Relaxed structures: B3Si

In B3Si, one Si atom in 16 (site 1 of 2) was replaced by Se, Tl or Bi. All runs used one cell of 64 atoms, in which the atoms and the lattice relaxed.

B3Si (Imma), relaxed in r2SCAN (our DFT code):
{"group": "Imma", "cell": {"a": 8.365, "b": 12.554, "c": 6.206}, "sites": [["B", "8h", 0, 0.0691, 0.7714], ["B", "8h", 0, 0.0744, 0.2235], ["B", "16j", 0.1107, 0.1126, 0.9973], ["B", "16j", 0.1749, 0.0016, 0.1553], ["Si", "8h", 0, 0.1545, 0.4975], ["Si", "8i", 0.2314, 0.25, 0.9362]]}

B3Si (started in Imma), relaxed in SOGGA (VASP):
{"group": "C2/m", "cell": {"a": 10.351, "b": 12.525, "c": 6.2, "beta": 126.79}, "sites": [["B", "8j", 0.074, 0.2486, 0.4778], ["B", "8j", 0.074, 0.2514, 0.1703], ["B", "8j", 0.1387, 0.1373, 0.3866], ["B", "8j", 0.1387, 0.3627, 0.3908], ["B", "8j", 0.25, 0.176, 0.7235], ["B", "8j", 0.25, 0.3194, 0.7276], ["Si", "4i", 0.0173, 0, 0.2041], ["Si", "4i", 0.0173, 0.5, 0.3305], ["Si", "8j", 0.25, 0.0959, 0.998]]}

B3Si (Imma), relaxed in r2SCAN+D3(BJ) (our DFT code):
{"group": "Imma", "cell": {"a": 8.328, "b": 12.513, "c": 6.186}, "sites": [["B", "8h", 0, 0.0693, 0.7714], ["B", "8h", 0, 0.0744, 0.2237], ["B", "16j", 0.111, 0.1127, 0.9975], ["B", "16j", 0.1751, 0.0016, 0.1551], ["Si", "8h", 0, 0.1546, 0.4974], ["Si", "8i", 0.232, 0.25, 0.9366]]}

B3Si (started in Imma), relaxed in HISS (our DFT code):
{"group": "C2/m", "cell": {"a": 10.359, "b": 12.479, "c": 6.171, "beta": 126.56}, "sites": [["B", "8j", 0.0751, 0.2516, 0.48], ["B", "8j", 0.0751, 0.2484, 0.1702], ["B", "8j", 0.1396, 0.3625, 0.3868], ["B", "8j", 0.1396, 0.1375, 0.3924], ["B", "8j", 0.25, 0.319, 0.2715], ["B", "8j", 0.25, 0.3242, 0.7234], ["Si", "4i", 0.0209, 0.5, 0.2064], ["Si", "4i", 0.0209, 0, 0.3354], ["Si", "8j", 0.25, 0.4046, 0.9972]]}

Se substituting for Si (site 1 of 2) in B3Si (Imma), 1 in 16, relaxed in r2SCAN (our DFT code):
64
Lattice="-4.3334 -6.3376 -3.0763 4.1554 -6.2234 3.0832 -8.4998 -0.121 6.1742" pbc="T T T"
B -4.247 -7.141 -1.415
B -4.294 -5.359 -1.359
B -5.76 -6.327 -0.965
B -2.817 -6.246 -0.933
Si -2.412 -9.461 -0.362
Si -0.147 -10.602 0.013
Si -0.121 -8.216 0.022
B -5.112 -7.744 -0.045
B -3.326 -7.679 0.003
B -5.265 -4.918 0.025
Si -0.095 -4.329 -0.02
B -3.375 -4.862 0.07
Si -2.29 -3.15 0.476
B -5.804 -6.385 0.949
B -2.831 -6.294 1.017
B -4.297 -7.242 1.398
B -4.355 -5.475 1.413
B -8.65 -5.597 1.648
B -8.604 -7.388 1.696
B -0.089 -7.204 1.718
B -0.077 -5.405 1.684
B -10.099 -6.486 2.103
B -7.137 -6.428 2.108
B 1.391 -6.289 2.122
B -1.553 -6.278 2.17
Si -6.82 -3.347 2.659
Si -1.806 -3.042 2.772
B -9.571 -5.043 3.049
B -7.778 -5.007 3.027
Si -4.436 -10.704 3.075
Si -4.366 -8.308 3.053
B -9.541 -7.848 3.106
B -7.674 -7.81 3.111
B -1.007 -7.693 3.134
B 0.861 -7.682 3.107
B 0.859 -4.86 3.082
B -0.989 -4.845 3.102
Se -4.671 -4.311 3.117
Si -3.821 -2.026 3.116
Si -6.703 -9.541 3.463
Si -2.102 -9.422 3.478
B -7.145 -6.366 4.04
B -10.079 -6.4 4.054
B -1.553 -6.268 4.068
B 1.418 -6.256 4.05
B -8.608 -7.273 4.503
B -0.063 -7.172 4.53
B -8.625 -5.479 4.46
B -0.065 -5.371 4.479
B -4.372 -7.231 4.74
B -4.393 -5.46 4.8
B -5.86 -6.355 5.209
B -2.877 -6.323 5.187
Si -6.365 -9.513 5.774
B -5.303 -7.783 6.148
B -3.436 -7.767 6.147
B -5.301 -4.952 6.188
B -3.429 -4.931 6.167
Si -8.487 -2.045 6.163
Si -6.271 -3.225 6.571
B -5.836 -6.387 7.135
B -2.888 -6.38 7.11
B -4.365 -7.282 7.542
B -4.353 -5.488 7.575

Se substituting for Si (site 1 of 2) in B3Si (Imma), 1 in 16, relaxed in PBEsol (our DFT code):
64
Lattice="-4.3031 -6.3249 -3.0711 4.1391 -6.2194 3.0772 -8.4565 -0.1116 6.1677" pbc="T T T"
B -4.213 -7.126 -1.408
B -4.264 -5.349 -1.353
B -5.724 -6.316 -0.957
B -2.79 -6.23 -0.921
Si -2.389 -9.446 -0.357
Si -0.129 -10.592 0.011
Si -0.12 -8.202 0.02
B -5.076 -7.726 -0.041
B -3.296 -7.662 0.008
B -5.234 -4.907 0.028
Si -0.085 -4.324 -0.017
B -3.353 -4.849 0.073
Si -2.272 -3.143 0.477
B -5.77 -6.372 0.945
B -2.807 -6.278 1.014
B -4.266 -7.225 1.399
B -4.327 -5.46 1.418
B -8.56 -7.367 1.697
B -0.08 -7.191 1.713
B -8.602 -5.581 1.65
B -0.069 -5.398 1.683
B -10.047 -6.467 2.111
B -7.092 -6.413 2.11
B 1.395 -6.281 2.122
B -1.539 -6.27 2.169
Si -6.789 -3.332 2.65
Si -1.786 -3.044 2.776
B -9.521 -5.027 3.048
B -7.732 -4.996 3.026
Si -4.387 -10.688 3.074
Si -4.348 -8.294 3.052
B -9.489 -7.83 3.106
B -7.628 -7.793 3.107
B -0.995 -7.685 3.123
B 0.865 -7.674 3.099
B 0.863 -4.858 3.08
B -0.977 -4.845 3.099
Se -4.639 -4.304 3.108
Si -3.796 -2.008 3.111
Si -6.653 -9.523 3.452
Si -2.086 -9.407 3.459
B -10.026 -6.385 4.047
B -7.101 -6.351 4.031
B 1.421 -6.254 4.039
B -1.54 -6.263 4.058
B -8.558 -7.255 4.496
B -0.056 -7.164 4.517
B -8.577 -5.466 4.457
B -0.056 -5.37 4.475
B -4.343 -7.217 4.736
B -4.364 -5.447 4.784
B -5.826 -6.341 5.204
B -2.854 -6.311 5.182
Si -6.324 -9.492 5.768
B -5.27 -7.765 6.141
B -3.41 -7.746 6.14
B -5.271 -4.937 6.173
B -3.407 -4.919 6.153
Si -8.454 -2.028 6.16
Si -6.245 -3.216 6.562
B -5.804 -6.368 7.118
B -2.867 -6.361 7.095
B -4.337 -7.261 7.533
B -4.328 -5.472 7.56

Se substituting for Si (site 1 of 2) in B3Si (Imma), 1 in 16, relaxed in SOGGA (VASP):
64
Lattice="-4.2893 -6.3184 -3.0711 4.1289 -6.2143 3.0758 -8.4315 -0.1088 6.1648" pbc="T T T"
B -4.195 -7.119 -1.407
B -4.249 -5.341 -1.355
B -5.706 -6.311 -0.955
B -2.775 -6.222 -0.915
Si -2.373 -9.439 -0.352
Si -0.123 -8.196 0.016
B -5.058 -7.72 -0.039
B -3.278 -7.655 0.01
B -5.221 -4.898 0.025
Si -0.079 -4.32 -0.016
B -3.34 -4.838 0.071
Si -2.256 -3.141 0.481
B -5.754 -6.365 0.941
B -2.793 -6.268 1.009
B -4.249 -7.216 1.401
B -4.312 -5.45 1.418
B -8.578 -5.573 1.649
B -8.537 -7.359 1.694
B -0.077 -7.184 1.709
B -0.066 -5.391 1.683
B -10.021 -6.458 2.113
B -7.069 -6.405 2.109
B 1.396 -6.275 2.124
B -1.534 -6.263 2.17
Si -6.769 -3.324 2.643
Si -1.777 -3.044 2.779
B -9.495 -5.018 3.047
B -7.706 -4.988 3.025
Si -4.362 -10.678 3.074
Si -4.343 -8.286 3.052
B -9.463 -7.824 3.103
B -7.602 -7.788 3.102
B -0.992 -7.681 3.117
B 0.867 -7.672 3.094
B 0.866 -4.853 3.081
B -0.973 -4.84 3.101
Se -4.627 -4.299 3.103
Si -3.784 -2.004 3.107
Si -6.622 -9.515 3.447
Si -2.088 -9.396 3.449
B -9.999 -6.379 4.041
B -7.076 -6.344 4.024
B 1.423 -6.253 4.035
B -1.535 -6.259 4.053
B -8.531 -7.249 4.492
B -0.055 -7.162 4.513
B -8.551 -5.459 4.456
B -0.052 -5.368 4.476
B -4.329 -7.211 4.733
B -4.349 -5.44 4.777
B -5.811 -6.334 5.203
B -2.842 -6.305 5.181
Si -6.31 -9.479 5.765
B -5.254 -7.757 6.14
B -3.396 -7.737 6.138
B -3.394 -4.909 6.147
Si -8.552 -10.69 6.171
B -5.257 -4.927 6.167
Si -8.437 -2.021 6.16
Si -6.236 -3.21 6.562
B -5.789 -6.358 7.11
B -2.855 -6.35 7.089
B -4.323 -7.25 7.531
B -4.315 -5.46 7.554

Se substituting for Si (site 1 of 2) in B3Si (Imma), 1 in 16, relaxed in r2SCAN+D3(BJ) (our DFT code):
64
Lattice="-4.3126 -6.3152 -3.0719 4.1436 -6.2023 3.069 -8.4672 -0.1102 6.1554" pbc="T T T"
B -4.224 -7.113 -1.417
B -4.273 -5.333 -1.36
B -5.733 -6.301 -0.966
B -2.8 -6.219 -0.933
Si -2.393 -9.427 -0.364
Si -0.138 -10.564 0.001
Si -0.118 -8.19 0.017
B -5.086 -7.714 -0.049
B -3.305 -7.65 0
B -5.243 -4.893 0.02
Si -0.091 -4.312 -0.024
B -3.357 -4.837 0.065
Si -2.273 -3.138 0.471
B -5.777 -6.359 0.94
B -2.816 -6.267 1.009
B -4.274 -7.215 1.391
B -4.334 -5.448 1.407
B -8.615 -5.57 1.638
B -8.569 -7.359 1.684
B -0.084 -7.179 1.704
B -0.072 -5.383 1.673
B -10.058 -6.457 2.094
B -7.105 -6.4 2.097
B 1.391 -6.266 2.111
B -1.544 -6.254 2.157
Si -6.794 -3.328 2.644
Si -1.793 -3.031 2.764
Si -4.348 -8.279 3.04
B -9.535 -5.016 3.037
B -7.746 -4.982 3.015
Si -4.408 -10.659 3.059
B -9.502 -7.818 3.091
B -7.638 -7.78 3.095
B -1 -7.667 3.115
B 0.864 -7.658 3.09
B -0.982 -4.825 3.089
B 0.861 -4.841 3.07
Se -4.656 -4.286 3.101
Si -3.801 -2.013 3.105
Si -6.663 -9.503 3.442
Si -2.095 -9.386 3.448
B -10.037 -6.373 4.037
B -7.114 -6.338 4.022
B -1.544 -6.245 4.049
B 1.417 -6.235 4.033
B -8.59 -5.453 4.446
B -8.57 -7.244 4.484
B -0.059 -7.148 4.51
B -0.06 -5.349 4.466
B -4.35 -7.202 4.719
B -4.372 -5.432 4.777
B -5.834 -6.326 5.188
B -2.861 -6.293 5.167
Si -6.338 -9.47 5.751
B -5.278 -7.749 6.127
B -3.416 -7.733 6.126
B -3.412 -4.902 6.14
Si -8.457 -2.027 6.148
B -5.279 -4.923 6.161
Si -6.253 -3.207 6.549
B -5.81 -6.354 7.107
B -2.872 -6.347 7.083
B -4.343 -7.248 7.518
B -4.333 -5.456 7.548

Tl substituting for Si (site 1 of 2) in B3Si (Imma), 1 in 16, spin-polarized, relaxed in r2SCAN (our DFT code):
64
Lattice="-4.1937 -6.3229 -3.0984 4.2027 -6.3449 3.131 -8.403 -0.0102 6.2382" pbc="T T T"
B -4.172 -7.18 -1.433
B -4.184 -5.377 -1.391
B -5.652 -6.304 -0.979
B -2.71 -6.302 -0.977
Si -2.25 -9.504 -0.401
Si 0.004 -10.693 0.049
Si -0.001 -8.283 0.031
B -5.084 -7.753 -0.047
B -3.241 -7.757 -0.041
B -5.122 -4.912 0.022
B -3.248 -4.913 0.018
Si -2.265 -3.153 0.417
B -5.661 -6.378 0.955
B -2.705 -6.376 0.952
B -4.183 -5.577 1.328
B -4.179 -7.311 1.377
B -0.005 -7.275 1.744
B -8.387 -7.239 1.743
B -0.004 -5.462 1.704
B -8.389 -5.447 1.717
B -9.859 -6.352 2.18
B -1.469 -6.351 2.163
B 1.458 -6.36 2.173
B -6.915 -6.344 2.168
Si -1.884 -3.105 2.716
Si -6.509 -3.108 2.757
Si -4.188 -10.71 3.136
Si -4.194 -8.309 3.112
B -9.311 -7.754 3.148
B -9.319 -4.911 3.12
B -7.458 -4.892 3.122
B -0.935 -4.888 3.103
B 0.923 -4.909 3.101
Si -4.193 -1.857 3.121
B -7.463 -7.75 3.151
B 0.92 -7.755 3.158
B -0.932 -7.749 3.16
Tl -4.189 -4.379 3.193
Si -6.468 -9.507 3.545
Si -1.925 -9.503 3.575
B -9.854 -6.313 4.094
B -6.927 -6.312 4.109
B -1.478 -6.305 4.101
B 1.468 -6.306 4.084
B -8.392 -5.392 4.526
B -0.004 -5.379 4.514
B -8.393 -7.206 4.56
B -0.003 -7.171 4.556
B -4.223 -7.263 4.855
B -4.214 -5.547 4.993
B -5.694 -6.358 5.323
B -2.732 -6.361 5.317
Si -6.147 -9.528 5.869
Si -8.407 -4.385 6.236
Si -8.399 -1.976 6.221
B -5.155 -7.79 6.266
B -3.307 -7.788 6.259
B -5.148 -4.947 6.302
B -3.274 -4.948 6.303
Si -6.129 -3.179 6.624
B -5.685 -6.383 7.248
B -2.738 -6.387 7.246
B -4.215 -7.294 7.662
B -4.211 -5.489 7.703

Tl substituting for Si (site 1 of 2) in B3Si (Imma), 1 in 16, spin-polarized, relaxed in SOGGA (VASP):
64
Lattice="-4.1587 -6.3124 -3.1018 4.161 -6.3234 3.1207 -8.3194 -0.0079 6.2221" pbc="T T T"
B -4.134 -7.163 -1.434
B -4.146 -5.371 -1.396
B -5.61 -6.294 -0.977
B -2.678 -6.29 -0.973
Si -2.224 -9.483 -0.409
B -5.042 -7.735 -0.053
Si -0.002 -10.669 0.03
Si -0.006 -8.255 0.02
B -3.206 -7.74 -0.047
B -5.08 -4.9 0.01
B -3.213 -4.9 0.006
Si -2.234 -3.149 0.407
B -5.616 -6.361 0.935
B -2.671 -6.357 0.933
B -4.144 -5.552 1.322
B -4.139 -7.288 1.365
B -0.009 -7.251 1.736
B -8.308 -7.219 1.727
B -8.31 -5.434 1.708
B -0.007 -5.446 1.702
B -9.776 -6.334 2.171
B -6.842 -6.327 2.162
B -1.467 -6.331 2.163
B 1.449 -6.338 2.174
Si -1.872 -3.096 2.713
Si -6.437 -3.101 2.754
Si -4.148 -10.687 3.119
Si -4.156 -8.279 3.101
B -9.23 -7.738 3.125
B -7.387 -7.734 3.128
B -0.933 -7.73 3.146
B 0.915 -7.734 3.143
B -9.236 -4.898 3.106
B -7.383 -4.88 3.109
B -0.932 -4.873 3.095
B 0.918 -4.892 3.095
Si -4.153 -1.857 3.111
Tl -4.147 -4.378 3.17
Si -6.397 -9.484 3.518
Si -1.92 -9.478 3.554
B -9.769 -6.301 4.063
B -6.852 -6.301 4.079
B -1.474 -6.288 4.078
B 1.462 -6.29 4.064
B -8.314 -7.192 4.531
B -0.004 -7.154 4.535
B -8.312 -5.387 4.506
B -0.005 -5.368 4.501
B -4.185 -7.243 4.842
B -4.176 -5.524 4.967
B -5.651 -6.339 5.311
B -2.699 -6.344 5.307
Si -6.099 -9.499 5.848
B -5.114 -7.766 6.25
B -3.274 -7.763 6.245
Si -8.326 -4.38 6.216
Si -8.321 -1.965 6.211
B -5.106 -4.927 6.276
B -3.238 -4.927 6.278
Si -6.083 -3.165 6.595
B -5.641 -6.358 7.215
B -2.704 -6.362 7.215
B -4.178 -7.26 7.638
B -4.172 -5.467 7.675

Bi substituting for Si (site 1 of 2) in B3Si (Imma), 1 in 16, relaxed in r2SCAN (our DFT code):
64
Lattice="-4.2723 -6.3524 -3.1085 4.1778 -6.3016 3.1315 -8.4419 -0.0737 6.2289" pbc="T T T"
B -4.229 -7.209 -1.438
B -4.248 -5.402 -1.397
B -5.719 -6.333 -0.997
B -2.772 -6.316 -0.972
Si -2.341 -9.514 -0.393
Si -0.087 -10.693 0.04
Si -0.061 -8.279 0.028
B -5.119 -7.772 -0.05
B -3.29 -7.75 -0.026
B -5.205 -4.942 -0.003
B -3.314 -4.921 0.014
Si -0.062 -4.384 -0.013
Si -2.292 -3.172 0.402
B -5.738 -6.391 0.946
B -2.77 -6.367 0.965
B -4.262 -5.538 1.343
B -4.251 -7.303 1.378
B -8.467 -7.326 1.735
B -0.055 -7.269 1.744
B -8.527 -5.544 1.692
B -0.047 -5.46 1.7
B -9.979 -6.47 2.152
B -7.017 -6.393 2.16
B -1.522 -6.345 2.17
B 1.42 -6.345 2.163
Si -6.771 -3.25 2.671
Si -1.826 -3.103 2.695
Si -4.326 -10.74 3.117
Si -4.279 -8.318 3.097
B -9.408 -7.851 3.13
B -7.544 -7.804 3.147
B 0.889 -7.735 3.144
B -9.471 -5.021 3.094
B -7.647 -4.971 3.089
B -0.971 -4.895 3.107
B 0.888 -4.894 3.093
Si -3.831 -1.789 3.116
B -0.977 -7.748 3.172
Bi -4.448 -4.291 3.185
Si -6.58 -9.564 3.536
Si -2.034 -9.499 3.527
B -9.971 -6.408 4.074
B -7.032 -6.355 4.105
B -1.521 -6.303 4.11
B 1.446 -6.285 4.067
B -8.493 -7.277 4.543
B -0.024 -7.164 4.546
B -8.521 -5.469 4.508
B -0.036 -5.376 4.507
B -4.292 -7.263 4.837
B -4.282 -5.519 4.982
B -5.771 -6.377 5.314
B -2.794 -6.369 5.308
Si -6.257 -9.558 5.858
B -5.226 -7.817 6.245
B -3.374 -7.802 6.243
Si -8.428 -2.048 6.217
B -5.217 -4.987 6.32
B -3.336 -4.976 6.316
Si -6.179 -3.225 6.633
B -5.755 -6.422 7.241
B -2.803 -6.429 7.235
B -4.288 -7.334 7.653
B -4.275 -5.535 7.706

Bi substituting for Si (site 1 of 2) in B3Si (Imma), 1 in 16, relaxed in PBEsol (our DFT code):
64
Lattice="-4.2334 -6.3393 -3.1037 4.1553 -6.3009 3.1301 -8.3806 -0.0648 6.223" pbc="T T T"
B -4.199 -7.201 -1.429
B -4.214 -5.399 -1.393
B -5.681 -6.322 -0.987
B -2.743 -6.311 -0.963
Si -2.312 -9.503 -0.385
Si -0.074 -10.689 0.043
Si -0.052 -8.267 0.027
B -5.094 -7.756 -0.043
B -3.262 -7.742 -0.023
B -5.167 -4.933 -0.003
B -3.283 -4.914 0.011
Si -0.049 -4.387 -0.008
Si -2.272 -3.169 0.384
B -5.701 -6.377 0.942
B -2.74 -6.36 0.956
B -4.226 -5.529 1.338
B -4.218 -7.291 1.38
B -8.4 -7.301 1.745
B -0.046 -7.26 1.742
B -8.454 -5.523 1.699
B -0.041 -5.458 1.702
B -9.902 -6.446 2.164
B -6.95 -6.376 2.17
B -1.51 -6.342 2.173
B 1.422 -6.339 2.167
Si -6.705 -3.226 2.661
Si -1.809 -3.115 2.678
Si -4.278 -10.729 3.123
Si -4.243 -8.298 3.102
B -9.334 -7.831 3.134
B -7.474 -7.785 3.148
B 0.894 -7.729 3.139
B -9.394 -5.002 3.098
B -7.569 -4.956 3.094
B -0.96 -4.901 3.105
B 0.89 -4.894 3.092
Si -3.812 -1.759 3.112
B -0.967 -7.743 3.163
Bi -4.384 -4.291 3.177
Si -6.515 -9.543 3.538
Si -2.007 -9.487 3.515
B -9.894 -6.392 4.069
B -6.963 -6.34 4.097
B -1.511 -6.3 4.098
B 1.446 -6.284 4.058
B -8.42 -7.26 4.54
B -0.021 -7.158 4.531
B -8.448 -5.457 4.507
B -0.03 -5.375 4.504
B -4.249 -7.25 4.839
B -4.241 -5.508 4.981
B -5.725 -6.364 5.317
B -2.759 -6.356 5.312
Si -6.197 -9.541 5.86
B -5.179 -7.802 6.243
B -3.333 -7.782 6.242
Si -8.367 -2.033 6.214
B -5.176 -4.975 6.315
B -3.301 -4.963 6.315
Si -6.135 -3.214 6.628
B -5.709 -6.409 7.228
B -2.768 -6.412 7.228
B -4.247 -7.317 7.648
B -4.237 -5.523 7.698

Bi substituting for Si (site 1 of 2) in B3Si (Imma), 1 in 16, relaxed in SOGGA (VASP):
64
Lattice="-4.21 -6.3333 -3.1062 4.1444 -6.3008 3.1283 -8.3459 -0.0545 6.2231" pbc="T T T"
B -4.179 -7.198 -1.428
B -4.192 -5.396 -1.396
B -5.659 -6.317 -0.984
B -2.723 -6.307 -0.96
Si -2.284 -9.494 -0.39
Si -0.064 -10.683 0.038
Si -0.045 -8.261 0.023
B -5.079 -7.75 -0.041
B -3.241 -7.739 -0.023
B -5.145 -4.925 -0.006
B -3.262 -4.909 0.007
Si -2.252 -3.166 0.378
B -5.678 -6.368 0.938
B -2.72 -6.353 0.95
B -4.203 -5.521 1.336
B -4.197 -7.283 1.379
B -8.361 -7.288 1.741
B -0.04 -7.256 1.74
B -8.412 -5.507 1.7
B -0.034 -5.454 1.702
B -9.859 -6.429 2.167
B -6.912 -6.361 2.171
B -1.502 -6.338 2.174
B 1.427 -6.337 2.17
Si -6.661 -3.208 2.658
Si -1.806 -3.121 2.673
Si -4.246 -10.72 3.119
Si -4.219 -8.289 3.101
B -9.293 -7.818 3.129
B -7.432 -7.772 3.142
B 0.899 -7.727 3.137
B -9.352 -4.985 3.099
B -7.523 -4.94 3.096
B -0.952 -4.897 3.103
B 0.898 -4.889 3.092
Si -3.805 -1.754 3.11
B -0.961 -7.74 3.159
Bi -4.347 -4.291 3.176
Si -6.469 -9.528 3.531
Si -1.998 -9.482 3.509
B -9.853 -6.38 4.062
B -6.923 -6.327 4.09
B -1.502 -6.295 4.091
B 1.449 -6.282 4.054
B -8.379 -7.247 4.534
B -0.018 -7.156 4.527
B -8.407 -5.445 4.505
B -0.023 -5.373 4.502
B -4.223 -7.242 4.84
B -4.214 -5.498 4.978
B -5.698 -6.355 5.318
B -2.735 -6.347 5.314
Si -6.171 -9.528 5.856
B -5.154 -7.794 6.243
B -3.307 -7.77 6.244
Si -8.387 -4.44 6.214
Si -8.334 -2.021 6.216
B -5.151 -4.964 6.311
B -3.275 -4.95 6.311
Si -6.117 -3.206 6.623
B -5.683 -6.397 7.222
B -2.745 -6.4 7.223
B -4.222 -7.305 7.648
B -4.213 -5.512 7.694

Bi substituting for Si (site 1 of 2) in B3Si (Imma), 1 in 16, relaxed in r2SCAN+D3(BJ) (our DFT code):
64
Lattice="-4.2483 -6.3311 -3.0987 4.1608 -6.2852 3.1225 -8.401 -0.0695 6.2103" pbc="T T T"
B -4.208 -7.188 -1.434
B -4.225 -5.385 -1.394
B -5.692 -6.311 -0.993
B -2.754 -6.297 -0.968
Si -2.322 -9.483 -0.389
Si -0.082 -10.661 0.042
Si -0.059 -8.255 0.029
B -5.097 -7.746 -0.046
B -3.271 -7.727 -0.024
B -5.18 -4.922 -0.005
B -3.292 -4.903 0.011
Si -0.059 -4.37 -0.013
Si -2.275 -3.162 0.394
B -5.71 -6.367 0.942
B -2.752 -6.347 0.96
B -4.238 -5.517 1.337
B -4.229 -7.279 1.377
B -8.424 -7.301 1.729
B -0.051 -7.248 1.738
B -8.481 -5.521 1.686
B -0.044 -5.442 1.695
B -9.928 -6.445 2.149
B -6.977 -6.371 2.155
B -1.513 -6.326 2.165
B 1.418 -6.326 2.159
Si -6.728 -3.233 2.666
Si -1.822 -3.093 2.685
Si -4.298 -10.704 3.108
Si -4.256 -8.293 3.088
B -9.361 -7.826 3.12
B -7.501 -7.779 3.136
B 0.89 -7.715 3.134
B -9.422 -4.999 3.087
B -7.6 -4.951 3.082
B -0.966 -4.879 3.099
B 0.889 -4.879 3.086
Si -3.821 -1.78 3.107
B -0.972 -7.727 3.161
Bi -4.414 -4.279 3.178
Si -6.537 -9.53 3.524
Si -2.025 -9.47 3.516
B -9.921 -6.385 4.062
B -6.991 -6.334 4.091
B -1.512 -6.285 4.096
B 1.444 -6.268 4.054
B -8.448 -7.254 4.53
B -0.022 -7.146 4.532
B -8.475 -5.449 4.496
B -0.032 -5.36 4.496
B -4.267 -7.242 4.823
B -4.257 -5.502 4.969
B -5.742 -6.356 5.301
B -2.774 -6.349 5.294
Si -6.226 -9.527 5.842
B -5.199 -7.794 6.229
B -3.35 -7.777 6.227
Si -8.39 -2.039 6.198
B -5.19 -4.969 6.301
B -3.313 -4.957 6.298
Si -6.155 -3.214 6.612
B -5.725 -6.4 7.219
B -2.783 -6.407 7.213
B -4.263 -7.311 7.633
B -4.25 -5.515 7.684

Bi substituting for Si (site 1 of 2) in B3Si (Imma), 1 in 16, relaxed in HSE06 (our DFT code):
64
Lattice="-4.2543 -6.3362 -3.1028 4.1669 -6.2897 3.125 -8.4162 -0.0686 6.2212" pbc="T T T"
B -4.215 -7.191 -1.431
B -4.233 -5.391 -1.393
B -5.701 -6.317 -0.991
B -2.759 -6.301 -0.967
Si -2.343 -9.491 -0.395
Si -0.078 -10.671 0.038
Si -0.061 -8.261 0.026
B -5.104 -7.752 -0.047
B -3.279 -7.731 -0.024
B -5.186 -4.93 -0.001
B -3.303 -4.909 0.015
Si -0.06 -4.376 -0.012
Si -2.299 -3.164 0.404
B -5.721 -6.375 0.943
B -2.758 -6.352 0.961
B -4.247 -5.524 1.343
B -4.237 -7.285 1.378
B -8.438 -7.303 1.737
B -0.052 -7.251 1.74
B -8.495 -5.526 1.693
B -0.046 -5.449 1.7
B -9.944 -6.449 2.155
B -6.989 -6.375 2.162
B -1.516 -6.332 2.17
B 1.419 -6.33 2.16
Si -6.747 -3.235 2.663
Si -1.81 -3.101 2.683
Si -4.302 -10.713 3.115
Si -4.266 -8.298 3.096
B -9.375 -7.828 3.129
B -7.516 -7.781 3.144
B 0.887 -7.718 3.137
B -9.436 -5.004 3.091
B -7.616 -4.955 3.087
B -0.966 -4.888 3.103
B 0.887 -4.885 3.088
Si -3.818 -1.777 3.112
B -0.972 -7.732 3.165
Bi -4.428 -4.287 3.175
Si -6.565 -9.536 3.535
Si -2.008 -9.478 3.526
B -9.938 -6.389 4.068
B -7.004 -6.337 4.096
B -1.516 -6.291 4.1
B 1.444 -6.273 4.057
B -8.462 -7.256 4.536
B -0.023 -7.148 4.534
B -8.489 -5.453 4.502
B -0.033 -5.366 4.5
B -4.274 -7.243 4.832
B -4.264 -5.502 4.97
B -5.75 -6.358 5.309
B -2.78 -6.351 5.302
Si -6.219 -9.533 5.845
B -5.206 -7.795 6.236
B -3.36 -7.779 6.235
Si -8.404 -2.036 6.212
B -5.195 -4.973 6.308
B -3.323 -4.961 6.306
Si -6.145 -3.215 6.628
B -5.736 -6.402 7.226
B -2.791 -6.409 7.221
B -4.272 -7.312 7.641
B -4.259 -5.519 7.691
